Relaxed structures: Rb2Se3

In Rb2Se3, a fraction x of the Rb atoms was replaced by Cs. Every composition used one cell of 10 atoms with 4 of these sites, and the atoms and the lattice relaxed.

Rb2Se3 (Cmc21), relaxed in PBEsol (VASP):
{"group": "Cmc2_1", "cell": {"a": 7.599, "b": 10.983, "c": 7.718}, "sites": [["Rb", "4a", 0, 0.0933, 0.0464], ["Rb", "4a", 0, 0.4166, 0.8265], ["Se", "4a", 0, 0.2122, 0.4945], ["Se", "8b", 0.2484, 0.1664, 0.6778]]}
